Orthorhombic Ho3Fe2Rh2Ge4 from first principles

The starting structure is that of La3Rh4Ge4 (Immm), with La replaced by Ho, and the Rh on one of its sites replaced by Fe.

Method
VASP relaxed the atoms and the lattice in PBE, with PBE PAW potentials (Fe_pv, Ge_d, Rh_pv, Ho_3), a 520 eV cutoff, Gaussian smearing of 0.1 eV and 7×7×7 k-points along the computed cell's own vectors. The spins are collinear and spin–orbit coupling is left out, so no moment has an orbital part. An atom's moment is the part within a sphere round it, so the atoms' moments needn't add up to the cell's. In a test, such moments on V to Ni lay typically 0.2 to 0.4 μB from measured ordered moments. In a test, a search of spin orders like the one below ended with antiparallel spins for three in four known antiferromagnets, and with parallel ones for seven in eight ferromagnets.

Computing times, on virtual CPUs of a shared Intel Xeon server
Method | k-points | Work | Runs | Total CPU time
PBE (VASP) | 7×7×7 | 1 cell of 11 atoms, relaxed | 6 | 18 h
A total includes any relaxation, mostly from another method's geometry, and further runs for band edges, spin states, other properties or references, whose cells and meshes can differ.

The 4f electrons of Ho are frozen in the core, as in Ho³⁺, so no computed moment includes theirs. By Hund's rules the free ion has 10 μB, from spin and orbit together, and a crystal's field can lower that. The PBE formation energy is against the pure elements, each relaxed by the same method, and has no fitted corrections. In a test on known compounds, such values lay typically 0.05 eV per atom from measured enthalpies, and over 0.18 in one case of ten. It doesn't show whether the crystal is stable against other compounds.

Structure
The crystal is orthorhombic (Immm). Its 11-atom cell in extended XYZ format, in Å:
11
Lattice="-3.9178 0 0 0 4.1928 0 1.9589 -2.0964 -12.2715" pbc="T T T"
Fe 0 0 -2.357
Fe -1.959 2.096 -9.914
Ge 0 2.096 -1.281
Ge -1.959 0 -10.991
Ge 0 0 -4.707
Ge -1.959 2.096 -7.564
Rh 0 2.096 -6.1
Rh -1.959 0 -6.171
Ho -1.959 2.096 -3.549
Ho 0 0 -8.722
Ho -1.959 0 0

Spin moments in μB, without the 4f electrons of Ho, in the same order of atoms:
PBE: 1.81 1.81 0.00 0.00 −0.01 −0.01 −0.05 −0.05 −0.09 −0.09 −0.06

Results
Property | Method and value
Net spin moment of the 11-atom cell, without the 4f electrons of Ho | PBE gives 3.28 μB
Formation energy | PBE gives −0.634 eV/atom
Volume | PBE gives 18.33 Å³ per atom

In PBE the state given has parallel spins, and no gap or one of under 0.1 eV. Its spins started with sizes of 3 μB on Fe. The crystal was first relaxed from a start with parallel spins, and two other patterns of signs were then tried at that geometry. The first state is the one given. The nearest other had antiparallel spins that cancel, and lay 21 meV per atom of Fe above it. An order that wasn't tried may lie lower. The relaxation kept the symmetry of the atoms and their starting spins. Any distortions of under 0.02 Å were then averaged out.